Relaxed structures from a DFT study of Cr on Si's site in Si3N4 (P63/m)

They can include metastable forms and reference structures, such as a clean host or a free molecule. Learned potentials proposed many of the starting structures, and made any amorphous part.

A periodic cell (CrN48Si35, charge +1, net moment 1 μB), relaxed in DD-RSH-CAM:
84
Lattice="3.8028 -6.5866 5.8122 -7.6055 0 5.8122 -3.8028 -6.5866 -5.8122" pbc="T T T"
N -2.791 -8.76 -2.175
N -6.21 -6.388 -2.168
N -2.412 -4.609 -2.177
N -1.053 -11.027 -0.796
Si -3.608 -9.27 -0.732
N -5.182 -8.555 -0.721
N -8.998 -6.808 -0.733
N -1.429 -6.774 -0.727
Si -6.209 -5.432 -0.723
Si -1.582 -5.04 -0.719
N -4.806 -4.408 -0.715
N -1.384 -1.964 -0.74
Cr -0.194 -10.538 0.727
N -2.791 -8.772 0.729
N 0.017 -8.686 0.725
Si -6.014 -8.098 0.731
Si -8.982 -7.745 0.728
Si -1.476 -7.671 0.728
N -6.185 -6.375 0.73
N -2.416 -4.602 0.731
Si -4.004 -3.909 0.733
N -3.798 -2.196 0.695
Si -2.211 -1.517 0.721
N -7.6 -8.779 0.75
Si -2.454 -12.041 2.188
Si -5.399 -11.666 2.169
N -3.815 -10.982 2.175
N -1.053 -11.031 2.246
Si -3.607 -9.273 2.188
N -5.186 -8.554 2.189
N -8.996 -6.809 2.195
N -1.43 -6.774 2.182
Si -6.205 -5.426 2.177
Si 1.39 -5.396 2.183
Si -9.159 -5.088 2.206
Si -1.585 -5.04 2.185
N -7.588 -4.39 2.187
N -4.809 -4.405 2.181
N 0.004 -4.375 2.181
Si -7.377 -2.678 2.18
Si 0.207 -2.659 2.176
N -1.378 -1.964 2.176
N 0 -8.785 3.529
N -6.221 -11.21 3.628
Si -7.803 -10.508 3.617
Si -0.202 -10.512 3.648
N -2.785 -8.766 3.628
Si -6.001 -8.083 3.642
Si 1.599 -8.094 3.617
Si -9 -7.746 3.647
Si -1.395 -7.739 3.623
N -6.189 -6.366 3.638
N 1.388 -6.381 3.612
N -2.422 -4.611 3.633
Si -4.002 -3.904 3.628
N -6.586 -2.17 3.631
N -3.797 -2.195 3.623
Si -2.211 -1.52 3.634
Si -5.177 -1.163 3.624
N -7.598 -8.78 3.739
Si -5.359 -11.68 5.058
N -3.787 -10.978 5.078
Si -3.576 -9.269 5.084
N -5.159 -8.54 5.089
N -1.403 -6.802 5.076
Si -6.212 -5.395 5.076
Si 1.349 -5.449 5.075
Si -1.597 -5.074 5.081
N -7.6 -4.375 5.086
N -4.812 -4.388 5.076
N -0.011 -4.394 5.088
Si -7.396 -2.658 5.083
N -6.167 -11.25 6.539
N -2.78 -8.768 6.536
Si -5.911 -8.016 6.535
Si -1.377 -7.748 6.532
N 1.4 -6.382 6.535
N -6.159 -6.33 6.536
N -2.43 -4.631 6.532
Si -4.001 -3.906 6.528
N -6.593 -2.159 6.537
N -5.16 -8.541 7.982
N -1.402 -6.8 7.983
N -4.809 -4.387 7.981

A periodic cell (CrN48Si35, net moment 2 μB), relaxed in DD-RSH-CAM:
84
Lattice="3.8028 -6.5866 5.8122 -7.6055 0 5.8122 -3.8028 -6.5866 -5.8122" pbc="T T T"
N -2.786 -8.764 -2.179
N -6.221 -6.396 -2.162
N -2.413 -4.607 -2.177
N -1.051 -11.027 -0.817
Si -3.592 -9.274 -0.731
N -5.171 -8.554 -0.721
N -9.012 -6.801 -0.733
N -1.429 -6.784 -0.731
Si -6.218 -5.433 -0.72
Si -1.584 -5.057 -0.726
N -4.808 -4.424 -0.697
N -1.377 -1.963 -0.73
Cr -0.24 -10.46 0.727
N -7.601 -8.781 0.722
N -2.762 -8.792 0.726
N 0.012 -8.693 0.726
Si -6.012 -8.104 0.729
Si -8.985 -7.742 0.725
Si -1.404 -7.707 0.727
N -6.194 -6.381 0.733
N -2.413 -4.61 0.731
Si -4.001 -3.914 0.741
N -3.799 -2.197 0.727
Si -2.211 -1.514 0.726
Si -2.441 -12.033 2.199
Si -5.398 -11.662 2.173
N -3.813 -10.984 2.175
Si -3.592 -9.273 2.184
N -5.171 -8.552 2.179
N -9.011 -6.8 2.185
N -1.432 -6.785 2.187
Si -6.216 -5.43 2.182
Si 1.39 -5.421 2.175
Si -9.183 -5.075 2.185
Si -1.584 -5.058 2.186
N -7.594 -4.393 2.19
N -4.81 -4.415 2.185
N 0.006 -4.386 2.181
Si -7.393 -2.679 2.181
Si 0.21 -2.67 2.178
N -1.374 -1.964 2.18
N -1.048 -11.034 2.269
N -6.222 -11.206 3.626
Si -7.81 -10.505 3.602
N -7.6 -8.785 3.632
N -2.786 -8.768 3.633
N -0.004 -8.793 3.633
Si -6.011 -8.102 3.633
Si 1.585 -8.112 3.626
Si -8.986 -7.748 3.634
Si -1.383 -7.75 3.632
N -6.192 -6.377 3.635
N 1.38 -6.394 3.613
N -2.421 -4.612 3.635
Si -4.004 -3.911 3.63
N -6.586 -2.176 3.631
N -3.799 -2.2 3.628
Si -2.211 -1.525 3.638
Si -5.179 -1.162 3.629
Si -0.207 -10.513 3.665
Si -5.38 -11.664 5.076
N -3.792 -10.98 5.077
Si -3.59 -9.267 5.086
N -5.169 -8.546 5.084
N -1.413 -6.801 5.084
Si -6.215 -5.417 5.08
Si 1.362 -5.446 5.066
Si -1.595 -5.075 5.086
N -7.6 -4.385 5.088
N -4.814 -4.402 5.074
N -0.01 -4.398 5.086
Si -7.396 -2.668 5.083
N -6.186 -11.219 6.536
N -2.784 -8.768 6.539
Si -5.982 -8.07 6.536
Si -1.38 -7.75 6.537
N -6.167 -6.354 6.531
N 1.407 -6.375 6.538
N -2.429 -4.624 6.534
Si -4.007 -3.909 6.523
N -6.589 -2.17 6.537
N -5.171 -8.548 7.988
N -1.41 -6.8 7.988
N -4.814 -4.405 7.966

A periodic cell (CrN48Si35, charge -1, net moment 3 μB), relaxed in DD-RSH-CAM:
84
Lattice="3.8028 -6.5866 5.8122 -7.6055 0 5.8122 -3.8028 -6.5866 -5.8122" pbc="T T T"
N -2.79 -8.751 -2.179
N -2.403 -4.598 -2.172
N -6.248 -6.415 -2.141
Si -4.013 -3.932 -2.12
N -1.105 -11.025 -0.944
Si -3.582 -9.28 -0.728
N -5.166 -8.559 -0.717
N -9.002 -6.806 -0.74
N -1.438 -6.777 -0.731
Si -6.211 -5.432 -0.712
Si -1.58 -5.055 -0.727
N -4.796 -4.432 -0.656
N -1.374 -1.951 -0.733
Cr -0.305 -10.53 0.728
N -7.597 -8.778 0.709
N -2.756 -8.795 0.727
N 0.011 -8.658 0.73
Si -6.007 -8.104 0.731
Si -8.98 -7.734 0.725
Si -1.374 -7.715 0.729
N -6.193 -6.382 0.742
N -2.398 -4.596 0.737
N -3.791 -2.188 0.737
Si -2.203 -1.495 0.725
Si -3.989 -3.908 0.756
Si -2.442 -12.027 2.23
Si -5.402 -11.662 2.174
N -3.824 -10.988 2.172
Si -3.585 -9.279 2.182
N -5.167 -8.553 2.179
N -8.998 -6.803 2.19
N -1.448 -6.779 2.191
Si -6.214 -5.43 2.187
Si 1.4 -5.42 2.166
Si -9.184 -5.072 2.174
Si -1.576 -5.059 2.188
N -7.585 -4.391 2.199
N -4.803 -4.419 2.19
N 0.013 -4.381 2.182
Si -7.397 -2.678 2.18
Si 0.214 -2.664 2.18
N -1.371 -1.954 2.182
N -1.097 -11.04 2.396
N -6.22 -11.206 3.621
Si -7.815 -10.504 3.576
N -7.596 -8.782 3.612
N -2.792 -8.757 3.633
Si -6.009 -8.107 3.637
Si 1.576 -8.121 3.614
Si -1.381 -7.751 3.629
Si -8.98 -7.746 3.639
N -6.186 -6.378 3.637
N 1.351 -6.411 3.589
N -2.417 -4.608 3.636
Si -4 -3.914 3.627
N -6.584 -2.174 3.63
N -3.797 -2.208 3.622
Si -2.212 -1.53 3.645
Si -5.174 -1.163 3.628
N -0.008 -8.797 3.66
Si 1.362 -5.439 5.03
Si -5.381 -11.661 5.086
N -3.782 -10.979 5.071
Si -3.594 -9.266 5.083
N -5.168 -8.547 5.086
N -1.418 -6.801 5.086
Si -6.211 -5.418 5.08
Si -1.596 -5.077 5.086
N -7.593 -4.38 5.091
N -4.812 -4.4 5.062
N -0.021 -4.401 5.082
Si -7.395 -2.662 5.083
N -6.159 -11.253 6.536
N -2.782 -8.77 6.539
Si -6.02 -8.081 6.534
Si -1.381 -7.752 6.536
N 1.426 -6.352 6.536
N -6.154 -6.347 6.525
N -2.43 -4.625 6.529
Si -4.004 -3.906 6.506
N -6.589 -2.162 6.537
N -4.808 -4.402 7.929
N -5.169 -8.55 7.984
N -1.412 -6.802 7.985

A periodic cell (CrN48Si35, charge -2, net moment 4 μB), relaxed in DD-RSH-CAM:
84
Lattice="3.8028 -6.5866 5.8122 -7.6055 0 5.8122 -3.8028 -6.5866 -5.8122" pbc="T T T"
N -2.801 -8.74 -2.179
N -2.394 -4.591 -2.186
Si -4.026 -3.957 -2.155
N -6.282 -6.44 -2.139
N -1.183 -11.044 -0.973
Si -3.579 -9.285 -0.723
N -5.172 -8.566 -0.719
N -8.991 -6.812 -0.742
N -1.452 -6.765 -0.736
Si -6.192 -5.439 -0.728
Si -1.583 -5.048 -0.738
N -4.77 -4.46 -0.658
N -1.379 -1.953 -0.736
Cr -0.246 -10.503 0.727
N -7.598 -8.777 0.708
N -2.781 -8.755 0.726
N 0.037 -8.568 0.733
Si -6.006 -8.106 0.733
Si -8.977 -7.727 0.728
Si -1.37 -7.705 0.729
N -6.186 -6.385 0.739
N -2.386 -4.588 0.736
Si -3.981 -3.921 0.748
N -3.798 -2.202 0.734
Si -2.217 -1.501 0.721
Si -2.472 -12.038 2.225
Si -5.423 -11.663 2.18
N -3.851 -10.987 2.16
Si -3.584 -9.282 2.177
N -5.174 -8.558 2.184
N -8.982 -6.81 2.199
N -1.466 -6.767 2.195
Si -6.196 -5.437 2.188
Si 1.407 -5.413 2.178
Si -9.146 -5.07 2.172
Si -1.573 -5.054 2.191
N -7.545 -4.391 2.233
N -4.786 -4.433 2.187
N 0.015 -4.376 2.187
Si -7.391 -2.679 2.182
Si 0.213 -2.66 2.182
N -1.376 -1.96 2.177
N -1.164 -11.075 2.428
N -6.225 -11.212 3.634
Si -7.833 -10.518 3.616
N -7.599 -8.789 3.626
N -2.796 -8.749 3.628
Si -6.013 -8.115 3.646
Si 1.562 -8.13 3.605
Si -1.38 -7.754 3.619
Si -8.978 -7.75 3.647
N -6.177 -6.381 3.642
N 1.31 -6.428 3.581
N -2.42 -4.608 3.638
Si -3.999 -3.914 3.624
N -6.581 -2.17 3.634
N -3.802 -2.214 3.611
Si -2.217 -1.54 3.644
Si -5.171 -1.162 3.629
N -0.018 -8.814 3.656
N -3.745 -10.977 5.035
Si 1.332 -5.451 5.034
Si -5.345 -11.658 5.089
Si -3.586 -9.267 5.078
N -5.151 -8.536 5.086
N -1.428 -6.807 5.082
Si -6.207 -5.41 5.082
Si -1.611 -5.082 5.091
N -7.593 -4.375 5.095
N -4.816 -4.384 5.056
N -0.047 -4.402 5.09
Si -7.398 -2.658 5.083
N -6.017 -11.232 6.537
N -2.775 -8.776 6.539
Si -6.005 -8.053 6.535
Si -1.378 -7.754 6.534
N 1.366 -6.378 6.535
N -6.108 -6.314 6.527
N -2.451 -4.639 6.532
Si -4.013 -3.903 6.512
N -6.591 -2.154 6.538
N -4.807 -4.391 7.937
N -5.152 -8.536 7.988
N -1.422 -6.806 7.984

A periodic cell (CrN48Si35, charge -3, net moment 5 μB), relaxed in DD-RSH-CAM:
84
Lattice="3.8028 -6.5866 5.8122 -7.6055 0 5.8122 -3.8028 -6.5866 -5.8122" pbc="T T T"
N -2.819 -8.714 -2.184
N -6.268 -6.442 -2.152
N -2.387 -4.596 -2.177
N -1.298 -10.922 -1.031
Si -3.57 -9.297 -0.722
N -5.178 -8.576 -0.727
N -8.984 -6.811 -0.749
N -1.449 -6.774 -0.731
Si -6.168 -5.431 -0.747
Si -1.58 -5.062 -0.729
N -4.743 -4.462 -0.66
N -1.376 -1.956 -0.733
Cr -0.251 -10.726 0.712
N -7.596 -8.77 0.7
N -2.811 -8.734 0.725
N 0.026 -8.592 0.744
Si -6 -8.103 0.727
Si -8.975 -7.715 0.728
Si -1.358 -7.74 0.733
N -6.178 -6.377 0.733
N -2.376 -4.59 0.746
Si -3.969 -3.926 0.746
N -3.796 -2.207 0.738
Si -2.217 -1.496 0.72
N -3.878 -10.994 2.148
Si -2.475 -12.017 2.216
Si -5.441 -11.67 2.174
Si -3.581 -9.292 2.171
N -5.18 -8.562 2.182
N -8.977 -6.805 2.2
N -1.461 -6.774 2.199
Si -6.183 -5.437 2.191
Si 1.428 -5.41 2.184
Si -9.134 -5.063 2.174
Si -1.561 -5.066 2.194
N -4.774 -4.436 2.183
N 0.025 -4.376 2.196
Si -7.393 -2.683 2.186
Si 0.213 -2.657 2.183
N -1.382 -1.971 2.172
N -7.523 -4.393 2.266
N -1.257 -10.976 2.482
N -6.235 -11.225 3.631
Si -7.834 -10.495 3.639
Si -0.214 -10.526 3.638
N -7.596 -8.77 3.613
N -2.814 -8.726 3.627
Si -6.009 -8.115 3.647
Si 1.566 -8.122 3.608
Si -1.384 -7.759 3.621
Si -8.982 -7.745 3.648
N -6.162 -6.381 3.645
N 1.329 -6.421 3.591
N -2.425 -4.616 3.635
Si -3.999 -3.916 3.621
N -6.581 -2.169 3.639
N -3.802 -2.217 3.606
Si -2.215 -1.539 3.64
Si -5.173 -1.164 3.628
N -0.01 -8.799 3.678
N -3.72 -10.978 4.995
Si 1.328 -5.427 5.04
Si -5.333 -11.65 5.087
Si -3.592 -9.267 5.072
N -5.156 -8.542 5.088
N -1.434 -6.812 5.087
Si -6.2 -5.417 5.092
Si -1.623 -5.089 5.092
N -7.589 -4.38 5.106
N -4.818 -4.376 5.054
N -0.074 -4.408 5.093
Si -7.396 -2.661 5.088
N -5.905 -11.193 6.538
N -2.779 -8.786 6.539
Si -6.036 -8.085 6.541
Si -1.381 -7.765 6.532
N 1.352 -6.379 6.532
N -6.091 -6.321 6.535
N -2.47 -4.649 6.525
Si -4.018 -3.896 6.513
N -6.586 -2.153 6.539
N -4.797 -4.376 7.939
N -5.149 -8.538 7.996
N -1.428 -6.815 7.98

A periodic cell (CrN48Si35, charge -4, net moment 4 μB), relaxed in DD-RSH-CAM:
84
Lattice="3.8028 -6.5866 5.8122 -7.6055 0 5.8122 -3.8028 -6.5866 -5.8122" pbc="T T T"
N -2.797 -8.735 -2.178
N -6.223 -6.413 -2.199
N -2.227 -4.511 -2.082
N -1.155 -11.015 -0.871
N -8.97 -6.825 -0.755
Si -6.155 -5.421 -0.771
N -4.715 -4.499 -0.771
Si -3.583 -9.266 -0.713
N -5.19 -8.575 -0.739
N -1.401 -6.783 -0.719
Si -1.505 -5.065 -0.693
N -1.354 -1.949 -0.721
N -7.589 -8.773 0.708
N -2.822 -8.704 0.699
N 0.015 -8.661 0.75
Si -1.354 -7.765 0.73
Si -8.96 -7.712 0.739
N -6.172 -6.386 0.707
Si -3.958 -3.956 0.658
N -3.791 -2.224 0.72
Si -2.213 -1.504 0.718
Si -5.964 -8.123 0.76
N -2.358 -4.605 0.753
Cr -0.287 -10.791 1.057
N -4.036 -11.084 2.109
N -4.77 -4.44 2.136
Si -2.588 -11.99 2.191
Si -3.33 -9.489 2.211
N -5.133 -8.61 2.177
N -8.983 -6.799 2.208
N -1.428 -6.789 2.198
Si -6.194 -5.443 2.165
Si 1.413 -5.436 2.177
Si -1.561 -5.087 2.199
Si -9.214 -5.042 2.201
N -7.545 -4.405 2.213
N 0.024 -4.387 2.201
Si -7.401 -2.703 2.185
Si 0.223 -2.666 2.188
N -1.375 -1.981 2.17
N -1.804 -10.517 2.418
Si -0.188 -10.603 3.392
N -6.289 -11.27 3.646
N -7.592 -8.788 3.621
Si 1.556 -8.154 3.616
Si -5.974 -8.146 3.605
Si -1.373 -7.768 3.641
N -6.147 -6.392 3.627
N 1.347 -6.425 3.599
N -2.417 -4.629 3.638
Si -3.99 -3.926 3.589
N -6.582 -2.2 3.646
N -3.794 -2.218 3.592
Si -2.209 -1.528 3.626
Si -5.183 -1.192 3.631
Si -7.856 -10.507 3.675
N -0.013 -8.813 3.659
N -2.865 -8.61 3.692
Si -8.963 -7.744 3.654
N -3.732 -10.975 4.989
N -4.808 -4.376 5.035
Si -5.338 -11.663 5.072
Si -3.606 -9.249 5.077
N -5.188 -8.572 5.093
N -1.392 -6.806 5.107
Si -6.167 -5.441 5.082
Si 1.356 -5.432 5.051
Si -1.608 -5.091 5.101
N -0.047 -4.395 5.087
Si -7.384 -2.677 5.102
N -7.52 -4.391 5.165
N -5.998 -11.237 6.504
N -2.785 -8.795 6.543
Si -6.051 -8.122 6.54
Si -1.382 -7.788 6.53
N -6.081 -6.353 6.53
N 1.354 -6.384 6.539
N -2.532 -4.698 6.506
Si -4.041 -3.89 6.514
N -6.573 -2.152 6.548
N -5.151 -8.546 7.994
N -1.478 -6.86 7.986
Si -1.754 -5.139 7.983
N -4.822 -4.378 7.963
